Relaxed structures from a DFT study of Te on C's site in C (Fd-3m)

They can include metastable forms, forms that only their symmetry keeps from distorting, and reference structures, such as a clean host or a free molecule. Many lattices were held, and may come from another functional.

A supercell with the defect (63 C and 1 Te atoms, charge +2), relaxed in r2SCAN:
64
Lattice="0 0 7.1222 0 -7.1222 0 7.1222 0 0" pbc="T T T"
Te 0.446 -6.677 0.445
C 4.007 -6.677 0.445
C 2.282 -4.84 0.433
C 0.445 -3.116 0.445
C 4.007 -3.116 0.445
C 5.731 -1.392 0.433
C 5.731 -4.84 0.457
C 2.282 -1.392 0.457
C 3.129 -5.786 1.336
C 1.336 -3.993 1.336
C 4.868 -3.977 1.336
C 3.146 -2.255 1.336
C 6.677 -2.239 1.336
C 4.884 -0.446 1.336
C 6.491 -5.601 1.521
C 1.522 -0.631 1.521
C 3.999 -4.89 2.232
C 2.232 -3.123 2.232
C 5.781 -3.109 2.232
C 4.014 -1.342 2.232
C 2.282 -6.69 2.282
C 5.731 -6.665 2.282
C 0.433 -4.84 2.282
C 0.458 -1.392 2.282
C 1.336 -5.786 3.129
C 4.868 -5.786 3.145
C 3.116 -4.007 3.115
C 6.677 -3.977 3.145
C 1.336 -2.255 3.145
C 4.897 -2.225 3.115
C 3.146 -0.446 3.145
C 6.677 -0.446 3.129
C 0.445 -6.677 4.006
C 4.007 -6.677 4.006
C 2.232 -4.89 3.999
C 5.781 -4.89 4.013
C 0.445 -3.116 4.006
C 4.007 -3.116 4.006
C 2.232 -1.342 4.013
C 5.781 -1.342 3.999
C 3.146 -5.786 4.867
C 6.677 -5.786 4.883
C 1.336 -3.977 4.867
C 4.897 -4.007 4.897
C 6.677 -2.255 4.867
C 3.116 -2.225 4.897
C 1.336 -0.446 4.883
C 4.868 -0.446 4.867
C 2.282 -6.665 5.73
C 5.731 -6.689 5.73
C 0.458 -4.84 5.73
C 0.433 -1.392 5.73
C 4.014 -4.89 5.78
C 2.232 -3.109 5.78
C 5.781 -3.123 5.78
C 3.999 -1.342 5.78
C 1.522 -5.601 6.491
C 6.491 -0.631 6.491
C 4.884 -5.786 6.676
C 3.146 -3.977 6.676
C 6.677 -3.993 6.676
C 4.868 -2.255 6.676
C 1.336 -2.239 6.676
C 3.129 -0.446 6.676

A supercell with the defect (215 C and 1 Te atoms, charge +2), relaxed in r2SCAN:
216
Lattice="0 0 10.6834 0 -10.6834 0 10.6834 0 0" pbc="T T T"
Te 0.444 -10.237 0.446
C 4.022 -10.238 0.445
C 7.551 -10.238 0.445
C 5.787 -8.453 0.445
C 2.291 -8.393 0.432
C 0.445 -6.661 0.445
C 4.028 -6.656 0.444
C 7.546 -6.656 0.446
C 2.23 -4.897 0.445
C 5.787 -4.897 0.445
C 9.343 -4.897 0.445
C 0.445 -3.132 0.445
C 4.028 -3.138 0.446
C 7.546 -3.137 0.444
C 9.283 -1.401 0.432
C 5.787 -1.34 0.445
C 9.282 -8.392 0.459
C 2.291 -1.401 0.457
C 3.14 -9.347 1.336
C 6.669 -9.344 1.34
C 4.902 -7.561 1.337
C 1.336 -7.543 1.336
C 8.413 -7.523 1.342
C 3.123 -5.781 1.337
C 6.668 -5.777 1.337
C 10.234 -5.778 1.34
C 1.339 -4.015 1.339
C 4.906 -4.015 1.337
C 8.451 -4.012 1.337
C 3.16 -2.27 1.341
C 6.672 -2.232 1.337
C 10.237 -2.25 1.336
C 4.905 -0.449 1.339
C 8.433 -0.446 1.336
C 10.045 -9.155 1.528
C 1.527 -0.637 1.526
C 5.787 -10.238 2.23
C 4.015 -8.452 2.231
C 7.546 -8.448 2.236
C 2.231 -6.669 2.231
C 5.785 -6.672 2.23
C 9.338 -6.656 2.236
C 0.445 -4.897 2.23
C 4.011 -4.899 2.229
C 7.562 -4.894 2.23
C 2.236 -3.137 2.235
C 5.789 -3.121 2.229
C 9.343 -3.125 2.231
C 4.027 -1.346 2.235
C 7.559 -1.341 2.231
C 2.291 -10.251 2.291
C 9.282 -10.225 2.291
C 0.432 -8.392 2.291
C 0.458 -1.401 2.291
C 1.336 -9.347 3.14
C 4.902 -9.347 3.123
C 3.118 -7.565 3.118
C 6.668 -7.56 3.123
C 1.336 -5.781 3.123
C 4.897 -5.786 3.119
C 8.45 -5.778 3.123
C 3.123 -4.015 3.123
C 6.677 -4.006 3.119
C 10.237 -4.012 3.123
C 4.905 -2.233 3.123
C 8.456 -2.228 3.118
C 6.672 -0.446 3.123
C 10.237 -0.446 3.14
C 8.413 -9.341 3.16
C 10.232 -7.523 3.16
C 1.341 -2.269 3.16
C 3.16 -0.451 3.16
C 0.445 -10.238 4.022
C 4.028 -10.24 4.027
C 7.546 -10.237 4.028
C 2.231 -8.452 4.015
C 5.785 -8.454 4.011
C 9.338 -8.448 4.027
C 0.444 -6.656 4.028
C 4.008 -6.675 4.008
C 7.563 -6.673 4.01
C 2.23 -4.899 4.011
C 5.787 -4.897 4.008
C 9.344 -4.894 4.011
C 0.447 -3.137 4.027
C 4.01 -3.12 4.01
C 7.566 -3.118 4.008
C 2.236 -1.345 4.027
C 5.789 -1.339 4.011
C 9.343 -1.341 4.015
C 3.123 -9.347 4.902
C 6.668 -9.346 4.906
C 10.234 -9.344 4.905
C 1.336 -7.561 4.902
C 4.897 -7.565 4.897
C 8.45 -7.56 4.906
C 3.118 -5.786 4.897
C 6.675 -5.785 4.899
C 10.237 -5.777 4.906
C 1.337 -4.015 4.906
C 4.898 -4.008 4.898
C 8.455 -4.006 4.897
C 3.123 -2.233 4.905
C 6.677 -2.228 4.897
C 10.237 -2.232 4.902
C 1.339 -0.449 4.905
C 4.906 -0.446 4.906
C 8.451 -0.446 4.902
C 2.23 -10.238 5.787
C 5.787 -10.238 5.787
C 9.343 -10.238 5.787
C 0.445 -8.453 5.787
C 4.011 -8.454 5.785
C 7.562 -8.454 5.789
C 2.23 -6.672 5.785
C 5.787 -6.675 5.787
C 9.344 -6.672 5.789
C 0.445 -4.897 5.787
C 4.009 -4.897 5.787
C 7.565 -4.897 5.787
C 2.23 -3.121 5.789
C 5.787 -3.118 5.787
C 9.344 -3.121 5.785
C 0.445 -1.34 5.787
C 4.011 -1.339 5.789
C 7.563 -1.339 5.785
C 1.339 -9.344 6.669
C 4.906 -9.347 6.668
C 8.451 -9.347 6.672
C 3.123 -7.56 6.668
C 6.677 -7.565 6.677
C 10.237 -7.561 6.672
C 1.337 -5.778 6.668
C 4.898 -5.785 6.675
C 8.455 -5.786 6.677
C 3.119 -4.007 6.677
C 6.675 -4.008 6.675
C 10.237 -4.015 6.668
C 1.336 -2.233 6.672
C 4.897 -2.228 6.677
C 8.451 -2.233 6.668
C 3.123 -0.446 6.672
C 6.668 -0.446 6.668
C 10.234 -0.449 6.669
C 4.028 -10.237 7.546
C 7.546 -10.24 7.546
C 2.236 -8.448 7.546
C 0.447 -6.656 7.546
C 0.444 -3.138 7.546
C 9.338 -1.346 7.546
C 0.445 -10.238 7.551
C 5.789 -8.454 7.562
C 9.343 -8.452 7.559
C 4.01 -6.673 7.563
C 7.566 -6.675 7.566
C 2.23 -4.895 7.562
C 5.787 -4.897 7.565
C 9.344 -4.899 7.562
C 4.008 -3.118 7.565
C 7.563 -3.12 7.563
C 2.231 -1.341 7.558
C 5.785 -1.339 7.562
C 3.16 -9.342 8.414
C 10.237 -9.347 8.433
C 1.341 -7.523 8.414
C 10.232 -2.27 8.414
C 8.414 -0.451 8.414
C 1.337 -0.446 8.433
C 6.672 -9.347 8.451
C 4.905 -7.56 8.451
C 8.456 -7.565 8.456
C 3.123 -5.778 8.451
C 6.677 -5.786 8.455
C 10.237 -5.781 8.451
C 1.336 -4.012 8.451
C 4.897 -4.007 8.455
C 8.451 -4.015 8.451
C 3.118 -2.228 8.455
C 6.668 -2.233 8.451
C 4.902 -0.446 8.451
C 9.283 -10.251 9.282
C 2.291 -10.226 9.282
C 5.787 -10.238 9.343
C 7.559 -8.452 9.343
C 0.458 -8.393 9.282
C 4.027 -8.448 9.338
C 2.236 -6.656 9.338
C 5.789 -6.672 9.344
C 9.343 -6.669 9.343
C 0.445 -4.897 9.343
C 4.011 -4.895 9.344
C 7.563 -4.899 9.344
C 2.231 -3.125 9.342
C 5.785 -3.121 9.344
C 9.338 -3.137 9.338
C 0.433 -1.401 9.282
C 4.015 -1.341 9.342
C 7.547 -1.345 9.338
C 1.527 -9.157 10.047
C 10.048 -0.637 10.047
C 4.905 -9.344 10.234
C 8.433 -9.347 10.238
C 6.672 -7.561 10.237
C 3.16 -7.523 10.232
C 10.237 -7.543 10.238
C 1.339 -5.778 10.234
C 4.906 -5.778 10.237
C 8.451 -5.781 10.237
C 3.123 -4.012 10.237
C 6.668 -4.015 10.237
C 10.234 -4.015 10.234
C 1.337 -2.25 10.237
C 8.414 -2.269 10.232
C 4.902 -2.233 10.237
C 3.141 -0.446 10.237
C 6.669 -0.449 10.234

A supercell with the defect (63 C and 1 Te atoms, charge +2), relaxed in HSE06 with r2SCAN's correction to the forces for the k-mesh:
64
Lattice="0 0 7.0868 0 -7.0868 0 7.0868 0 0" pbc="T T T"
Te 0.444 -6.645 0.442
C 3.987 -6.645 0.442
C 2.271 -4.817 0.431
C 0.444 -3.101 0.442
C 3.987 -3.101 0.442
C 5.703 -1.386 0.431
C 5.703 -4.817 0.453
C 2.271 -1.385 0.453
C 3.112 -5.757 1.33
C 1.328 -3.973 1.33
C 4.842 -3.956 1.331
C 3.129 -2.243 1.331
C 6.642 -2.226 1.33
C 4.859 -0.443 1.33
C 6.456 -5.57 1.516
C 1.515 -0.629 1.517
C 3.981 -4.867 2.22
C 2.221 -3.108 2.22
C 5.753 -3.095 2.22
C 3.994 -1.336 2.22
C 2.271 -6.656 2.27
C 5.703 -6.634 2.27
C 0.433 -4.817 2.27
C 0.455 -1.386 2.27
C 1.328 -5.757 3.114
C 4.842 -5.756 3.13
C 3.1 -3.986 3.101
C 6.642 -3.956 3.13
C 1.329 -2.243 3.131
C 4.872 -2.214 3.101
C 3.129 -0.443 3.131
C 6.643 -0.443 3.114
C 0.444 -6.645 3.985
C 3.987 -6.645 3.986
C 2.221 -4.867 3.979
C 5.753 -4.867 3.992
C 0.444 -3.101 3.986
C 3.987 -3.101 3.985
C 2.221 -1.336 3.992
C 5.753 -1.336 3.979
C 3.129 -5.756 4.844
C 1.329 -3.956 4.844
C 6.641 -2.243 4.844
C 4.842 -0.443 4.844
C 6.642 -5.757 4.861
C 4.872 -3.986 4.873
C 3.099 -2.214 4.873
C 1.328 -0.442 4.861
C 5.703 -6.656 5.701
C 2.271 -6.633 5.701
C 0.455 -4.817 5.701
C 0.433 -1.385 5.701
C 3.994 -4.867 5.751
C 2.221 -3.095 5.751
C 5.753 -3.108 5.751
C 3.98 -1.336 5.751
C 1.515 -5.57 6.458
C 6.456 -0.629 6.458
C 4.859 -5.757 6.644
C 3.129 -3.956 6.643
C 6.643 -3.973 6.644
C 1.328 -2.226 6.644
C 4.842 -2.243 6.643
C 3.112 -0.442 6.644

A supercell with the defect (63 C and 1 Te atoms, charge +2), relaxed in PBEsol with r2SCAN's correction to the forces for the k-mesh:
64
Lattice="0 0 7.1099 0 -7.1099 0 7.1099 0 0" pbc="T T T"
Te 0.445 -6.666 0.444
C 4 -6.666 0.443
C 2.279 -4.832 0.433
C 0.445 -3.111 0.443
C 4 -3.111 0.443
C 5.721 -1.391 0.433
C 5.721 -4.832 0.454
C 2.279 -1.391 0.454
C 3.122 -5.776 1.334
C 1.333 -3.986 1.334
C 4.857 -3.969 1.336
C 3.14 -2.251 1.336
C 6.664 -2.233 1.334
C 4.875 -0.444 1.334
C 6.473 -5.584 1.526
C 1.524 -0.635 1.525
C 3.993 -4.883 2.227
C 2.229 -3.119 2.227
C 5.771 -3.104 2.227
C 4.007 -1.34 2.227
C 2.279 -6.677 2.278
C 5.721 -6.656 2.278
C 0.434 -4.832 2.278
C 0.456 -1.391 2.278
C 1.333 -5.776 3.124
C 4.857 -5.774 3.141
C 3.11 -3.999 3.111
C 6.663 -3.968 3.141
C 1.334 -2.251 3.141
C 4.887 -2.221 3.111
C 3.14 -0.445 3.141
C 6.664 -0.444 3.124
C 0.445 -6.666 3.998
C 4 -6.667 3.999
C 2.229 -4.883 3.991
C 5.771 -4.883 4.006
C 0.445 -3.111 3.999
C 4 -3.111 3.998
C 2.229 -1.34 4.005
C 5.771 -1.34 3.991
C 3.14 -5.774 4.859
C 6.664 -5.776 4.877
C 1.334 -3.969 4.859
C 4.887 -3.999 4.889
C 6.663 -2.251 4.859
C 3.11 -2.221 4.889
C 1.333 -0.444 4.877
C 4.857 -0.445 4.859
C 2.279 -6.656 5.719
C 5.721 -6.677 5.719
C 0.456 -4.832 5.719
C 0.435 -1.391 5.719
C 4.007 -4.883 5.77
C 2.229 -3.105 5.77
C 5.771 -3.118 5.77
C 3.993 -1.34 5.77
C 1.524 -5.585 6.475
C 6.474 -0.635 6.475
C 4.875 -5.776 6.666
C 3.14 -3.969 6.665
C 6.664 -3.986 6.666
C 4.857 -2.251 6.665
C 1.333 -2.233 6.666
C 3.122 -0.444 6.666
